Relaxed structures: In7AlN8

One point defect at a time was put into In7AlN8: N vacancy (site 1 of 8); In vacancy (site 3 of 7); O interstitial. The perfect cell has 48 atoms. Its lattice was held, and the atoms relaxed.

A neutral N vacancy (site 1 of 8) in In7AlN8 (P3m1), 48-atom cell, spin-polarized, relaxed in r2SCAN (VASP):
{"group": "P31m", "cell": {"a": 6.05, "c": 22.68}, "sites": [["Al", "1a", 0, 0, 0.8777], ["Al", "2b", "1/3", "2/3", 0.8778], ["In", "1a", 0, 0, 0.1209], ["In", "1a", 0, 0, 0.3766], ["In", "1a", 0, 0, 0.6305], ["In", "2b", "1/3", "2/3", 0.1204], ["In", "2b", "1/3", "2/3", 0.3734], ["In", "2b", "1/3", "2/3", 0.631], ["In", "3c", 0, 0.665, 0.5027], ["In", "3c", 0, 0.6668, 0.7591], ["In", "3c", 0, 0.6674, 0.9919], ["In", "3c", 0, 0.6822, 0.2461], ["N", "1a", 0, 0, 0.4714], ["N", "1a", 0, 0, 0.7264], ["N", "1a", 0, 0, 0.96], ["N", "2b", "1/3", "2/3", 0.2159], ["N", "2b", "1/3", "2/3", 0.4691], ["N", "2b", "1/3", "2/3", 0.7267], ["N", "2b", "1/3", "2/3", 0.9604], ["N", "3c", 0, 0.6661, 0.5983], ["N", "3c", 0, 0.6666, 0.8563], ["N", "3c", 0, 0.6684, 0.0882], ["N", "3c", 0, 0.6698, 0.3415]]}

A neutral N vacancy (site 1 of 8) in In7AlN8 (P3m1), 48-atom cell, spin-polarized, relaxed in PBEsol (VASP):
{"group": "P31m", "cell": {"a": 6.033, "c": 22.636}, "sites": [["Al", "1a", 0, 0, 0.8773], ["Al", "2b", "1/3", "2/3", 0.8776], ["In", "1a", 0, 0, 0.1216], ["In", "1a", 0, 0, 0.3767], ["In", "1a", 0, 0, 0.6304], ["In", "2b", "1/3", "2/3", 0.1206], ["In", "2b", "1/3", "2/3", 0.3733], ["In", "2b", "1/3", "2/3", 0.631], ["In", "3c", 0, 0.6649, 0.5027], ["In", "3c", 0, 0.6668, 0.759], ["In", "3c", 0, 0.6677, 0.9923], ["In", "3c", 0, 0.6827, 0.2461], ["N", "1a", 0, 0, 0.4713], ["N", "1a", 0, 0, 0.7262], ["N", "1a", 0, 0, 0.9602], ["N", "2b", "1/3", "2/3", 0.216], ["N", "2b", "1/3", "2/3", 0.4688], ["N", "2b", "1/3", "2/3", 0.7265], ["N", "2b", "1/3", "2/3", 0.9607], ["N", "3c", 0, 0.666, 0.5981], ["N", "3c", 0, 0.6666, 0.8561], ["N", "3c", 0, 0.6686, 0.0885], ["N", "3c", 0, 0.6701, 0.3413]]}

A neutral In vacancy (site 3 of 7) in In7AlN8 (P3m1), 48-atom cell, spin-polarized, relaxed in r2SCAN (VASP):
{"group": "P31m", "cell": {"a": 6.05, "c": 22.68}, "sites": [["Al", "1a", 0, 0, 0.8772], ["Al", "2b", "1/3", "2/3", 0.8771], ["In", "1a", 0, 0, 0.1179], ["In", "1a", 0, 0, 0.6309], ["In", "2b", "1/3", "2/3", 0.1178], ["In", "2b", "1/3", "2/3", 0.3797], ["In", "2b", "1/3", "2/3", 0.632], ["In", "3c", 0, 0.6667, 0.9906], ["In", "3c", 0, 0.6673, 0.7591], ["In", "3c", 0, 0.6676, 0.5044], ["In", "3c", 0, 0.6676, 0.2453], ["N", "1a", 0, 0, 0.2137], ["N", "1a", 0, 0, 0.4783], ["N", "1a", 0, 0, 0.7267], ["N", "1a", 0, 0, 0.9593], ["N", "2b", "1/3", "2/3", 0.213], ["N", "2b", "1/3", "2/3", 0.4731], ["N", "2b", "1/3", "2/3", 0.7274], ["N", "2b", "1/3", "2/3", 0.9593], ["N", "3c", 0, 0.6297, 0.3391], ["N", "3c", 0, 0.6651, 0.6001], ["N", "3c", 0, 0.6669, 0.8559], ["N", "3c", 0, 0.6669, 0.086]]}

A neutral In vacancy (site 3 of 7) in In7AlN8 (P3m1), 48-atom cell, spin-polarized, relaxed in PBEsol (VASP):
{"group": "P31m", "cell": {"a": 6.033, "c": 22.636}, "sites": [["Al", "1a", 0, 0, 0.8768], ["Al", "2b", "1/3", "2/3", 0.8767], ["In", "1a", 0, 0, 0.1185], ["In", "1a", 0, 0, 0.63], ["In", "2b", "1/3", "2/3", 0.1187], ["In", "2b", "1/3", "2/3", 0.3775], ["In", "2b", "1/3", "2/3", 0.6319], ["In", "3c", 0, 0.6629, 0.5037], ["In", "3c", 0, 0.6666, 0.9911], ["In", "3c", 0, 0.6678, 0.7588], ["In", "3c", 0, 0.6683, 0.2467], ["N", "1a", 0, 0, 0.2137], ["N", "1a", 0, 0, 0.4825], ["N", "1a", 0, 0, 0.7258], ["N", "1a", 0, 0, 0.9595], ["N", "2b", "1/3", "2/3", 0.2136], ["N", "2b", "1/3", "2/3", 0.4717], ["N", "2b", "1/3", "2/3", 0.7271], ["N", "2b", "1/3", "2/3", 0.9593], ["N", "3c", 0, 0.6388, 0.3399], ["N", "3c", 0, 0.6643, 0.5996], ["N", "3c", 0, 0.6666, 0.0864], ["N", "3c", 0, 0.667, 0.8554]]}

A neutral O interstitial in In7AlN8 (P3m1), 48-atom cell, relaxed in r2SCAN (VASP):
49
Lattice="0 6.05 0 -5.2395 -3.025 0 0 0 22.6804" pbc="T T T"
N -5.176 0.957 2.027
N -1.678 0.962 1.961
N -3.419 3.99 2.027
In -3.415 -0.038 2.734
In -5.181 2.985 2.725
In -1.68 2.964 2.74
N -3.452 -0.028 4.895
N -5.205 2.996 4.891
N -1.709 2.99 4.9
In -5.202 0.979 5.62
In -1.709 0.977 5.632
In -3.458 4.004 5.62
N -5.231 0.993 7.784
N -1.74 0.994 7.79
N -3.485 4.02 7.785
In -3.487 -0.014 8.519
In -5.233 3.011 8.51
In -1.74 3.011 8.515
N -3.513 0.002 10.684
N -0.026 0.004 10.67
N -1.768 3.023 10.678
In -3.519 -2.02 11.399
In -1.766 1.01 11.417
In -0.025 4.041 11.4
N -3.551 -2.012 13.558
N -1.794 1.025 13.587
N -0.053 4.064 13.559
In -3.559 0.005 14.271
In -0.047 0.017 14.325
In -1.795 3.058 14.29
N -3.606 0.001 16.421
N -1.815 3.09 16.449
N -0.081 0.043 16.506
In -1.876 1.058 17.095
In -3.558 -1.98 17.243
In -0.064 4.065 17.22
N -2.339 1.28 19.232
N -5.213 1.045 19.419
N -3.354 4.093 19.431
O -0.801 1.224 19.477
Al -3.604 -0.047 19.931
Al -1.695 3.077 19.898
Al -4.888 2.93 19.981
N -3.42 -0.059 21.79
N -5.1 2.942 21.829
N -1.658 2.978 21.77
In -1.644 0.952 22.46
In -5.159 0.938 22.554
In -3.379 3.99 22.555

A neutral O interstitial in In7AlN8 (P3m1), 48-atom cell, relaxed in PBEsol (VASP):
49
Lattice="0 6.0328 0 -5.2246 -3.0164 0 0 0 22.6357" pbc="T T T"
N -5.155 0.952 2.03
N -1.667 0.958 1.957
N -3.404 3.977 2.029
In -3.398 -0.039 2.734
In -5.162 2.975 2.724
In -1.67 2.952 2.74
N -3.44 -0.029 4.888
N -5.188 2.988 4.883
N -1.702 2.981 4.893
In -5.186 0.976 5.612
In -1.703 0.974 5.625
In -3.446 3.992 5.612
N -5.218 0.99 7.769
N -1.737 0.991 7.776
N -3.477 4.009 7.769
In -3.479 -0.014 8.504
In -5.22 3.002 8.495
In -1.737 3.002 8.5
N -0.033 0.006 10.647
N -3.509 0.004 10.661
N -1.769 3.016 10.656
In -3.517 -2.013 11.375
In -1.768 1.008 11.395
In -0.031 4.032 11.376
N -3.552 -2.004 13.526
N -0.063 4.058 13.528
N -1.799 1.025 13.558
In -3.56 0.007 14.238
In -0.057 0.021 14.298
In -1.8 3.053 14.256
N -3.613 0.001 16.38
N -1.823 3.088 16.408
N -0.095 0.048 16.472
In -1.89 1.059 17.049
In -3.56 -1.972 17.206
In -0.077 4.056 17.18
N -2.306 1.268 19.186
N -5.19 1.04 19.371
N -3.336 4.08 19.385
O -0.792 1.225 19.458
Al -3.585 -0.05 19.883
Al -4.855 2.911 19.94
Al -1.677 3.074 19.853
N -1.644 2.97 21.733
N -3.399 -0.062 21.75
N -5.074 2.927 21.795
In -1.629 0.947 22.417
In -5.132 0.93 22.519
In -3.36 3.976 22.519
